Relaxed structures: Cd3Be3S5Se

A uniaxial stress strained Cd3Be3S5Se along [0001]. Positive strain is tensile. Indices refer to the conventional cell of the ordered crystal (P3m1). The atoms and the rest of the lattice relaxed, so that the only stress is the imposed one.

Cd3Be3S5Se (P3m1), -1% uniaxial strain along [0001], relaxed in r2SCAN (VASP):
{"group": "P3m1", "cell": {"a": 3.817, "c": 19.075}, "sites": [["Be", "1a", 0, 0, 0.1822], ["Be", "1c", "2/3", "1/3", 0.3227], ["Be", "1c", "2/3", "1/3", 0.6529], ["Cd", "1a", 0, 0, 0.8255], ["Cd", "1b", "1/3", "2/3", 0.0156], ["Cd", "1b", "1/3", "2/3", 0.4856], ["S", "1a", 0, 0, 0.0749], ["S", "1b", "1/3", "2/3", 0.355], ["S", "1b", "1/3", "2/3", 0.886], ["S", "1c", "2/3", "1/3", 0.2146], ["S", "1c", "2/3", "1/3", 0.5454], ["Se", "1a", 0, 0, 0.6895]]}

Cd3Be3S5Se (P3m1), -1% uniaxial strain along [0001], relaxed in PBEsol (VASP):
{"group": "P3m1", "cell": {"a": 3.788, "c": 18.926}, "sites": [["Be", "1a", 0, 0, 0.1828], ["Be", "1c", "2/3", "1/3", 0.3234], ["Be", "1c", "2/3", "1/3", 0.6533], ["Cd", "1a", 0, 0, 0.8254], ["Cd", "1b", "1/3", "2/3", 0.0155], ["Cd", "1b", "1/3", "2/3", 0.4854], ["S", "1a", 0, 0, 0.0749], ["S", "1b", "1/3", "2/3", 0.3547], ["S", "1b", "1/3", "2/3", 0.8859], ["S", "1c", "2/3", "1/3", 0.2144], ["S", "1c", "2/3", "1/3", 0.5452], ["Se", "1a", 0, 0, 0.6892]]}

Cd3Be3S5Se (P3m1), +1% uniaxial strain along [0001], relaxed in r2SCAN (VASP):
{"group": "P3m1", "cell": {"a": 3.793, "c": 19.46}, "sites": [["Be", "1a", 0, 0, 0.1818], ["Be", "1c", "2/3", "1/3", 0.3222], ["Be", "1c", "2/3", "1/3", 0.6523], ["Cd", "1a", 0, 0, 0.8247], ["Cd", "1b", "1/3", "2/3", 0.0148], ["Cd", "1b", "1/3", "2/3", 0.4848], ["S", "1a", 0, 0, 0.0757], ["S", "1b", "1/3", "2/3", 0.3556], ["S", "1b", "1/3", "2/3", 0.8867], ["S", "1c", "2/3", "1/3", 0.2153], ["S", "1c", "2/3", "1/3", 0.546], ["Se", "1a", 0, 0, 0.6901]]}

Cd3Be3S5Se (P3m1), +1% uniaxial strain along [0001], relaxed in PBEsol (VASP):
{"group": "P3m1", "cell": {"a": 3.763, "c": 19.308}, "sites": [["Be", "1a", 0, 0, 0.1823], ["Be", "1c", "2/3", "1/3", 0.3228], ["Be", "1c", "2/3", "1/3", 0.6526], ["Cd", "1a", 0, 0, 0.8246], ["Cd", "1b", "1/3", "2/3", 0.0147], ["Cd", "1b", "1/3", "2/3", 0.4846], ["S", "1a", 0, 0, 0.0756], ["S", "1b", "1/3", "2/3", 0.3554], ["S", "1b", "1/3", "2/3", 0.8866], ["S", "1c", "2/3", "1/3", 0.2151], ["S", "1c", "2/3", "1/3", 0.5458], ["Se", "1a", 0, 0, 0.6899]]}

Cd3Be3S5Se (P3m1), +2% uniaxial strain along [0001], relaxed in r2SCAN (VASP):
{"group": "P3m1", "cell": {"a": 3.781, "c": 19.653}, "sites": [["Be", "1a", 0, 0, 0.1816], ["Be", "1c", "2/3", "1/3", 0.322], ["Be", "1c", "2/3", "1/3", 0.6521], ["Cd", "1a", 0, 0, 0.8244], ["Cd", "1b", "1/3", "2/3", 0.0145], ["Cd", "1b", "1/3", "2/3", 0.4844], ["S", "1a", 0, 0, 0.076], ["S", "1b", "1/3", "2/3", 0.3559], ["S", "1b", "1/3", "2/3", 0.887], ["S", "1c", "2/3", "1/3", 0.2156], ["S", "1c", "2/3", "1/3", 0.5463], ["Se", "1a", 0, 0, 0.6903]]}

Cd3Be3S5Se (P3m1), +2% uniaxial strain along [0001], relaxed in PBEsol (VASP):
{"group": "P3m1", "cell": {"a": 3.751, "c": 19.499}, "sites": [["Be", "1a", 0, 0, 0.1821], ["Be", "1c", "2/3", "1/3", 0.3225], ["Be", "1c", "2/3", "1/3", 0.6523], ["Cd", "1a", 0, 0, 0.8244], ["Cd", "1b", "1/3", "2/3", 0.0143], ["Cd", "1b", "1/3", "2/3", 0.4842], ["S", "1a", 0, 0, 0.0759], ["S", "1b", "1/3", "2/3", 0.3557], ["S", "1b", "1/3", "2/3", 0.8869], ["S", "1c", "2/3", "1/3", 0.2154], ["S", "1c", "2/3", "1/3", 0.5461], ["Se", "1a", 0, 0, 0.6902]]}

Cd3Be3S5Se (P3m1), +2% uniaxial strain along [0001], other dimensions held, relaxed in r2SCAN (VASP):
{"group": "P3m1", "cell": {"a": 3.805, "c": 19.653}, "sites": [["Be", "1a", 0, 0, 0.1814], ["Be", "1c", "2/3", "1/3", 0.3219], ["Be", "1c", "2/3", "1/3", 0.6521], ["Cd", "1a", 0, 0, 0.8249], ["Cd", "1b", "1/3", "2/3", 0.0147], ["Cd", "1b", "1/3", "2/3", 0.4849], ["S", "1a", 0, 0, 0.0756], ["S", "1b", "1/3", "2/3", 0.3559], ["S", "1b", "1/3", "2/3", 0.8868], ["S", "1c", "2/3", "1/3", 0.2154], ["S", "1c", "2/3", "1/3", 0.5461], ["Se", "1a", 0, 0, 0.6903]]}

Cd3Be3S5Se (P3m1), +2% uniaxial strain along [0001], other dimensions held, relaxed in PBEsol (VASP):
{"group": "P3m1", "cell": {"a": 3.775, "c": 19.499}, "sites": [["Be", "1a", 0, 0, 0.1819], ["Be", "1c", "2/3", "1/3", 0.3225], ["Be", "1c", "2/3", "1/3", 0.6524], ["Cd", "1a", 0, 0, 0.8248], ["Cd", "1b", "1/3", "2/3", 0.0146], ["Cd", "1b", "1/3", "2/3", 0.4846], ["S", "1a", 0, 0, 0.0755], ["S", "1b", "1/3", "2/3", 0.3557], ["S", "1b", "1/3", "2/3", 0.8867], ["S", "1c", "2/3", "1/3", 0.2152], ["S", "1c", "2/3", "1/3", 0.5459], ["Se", "1a", 0, 0, 0.6902]]}
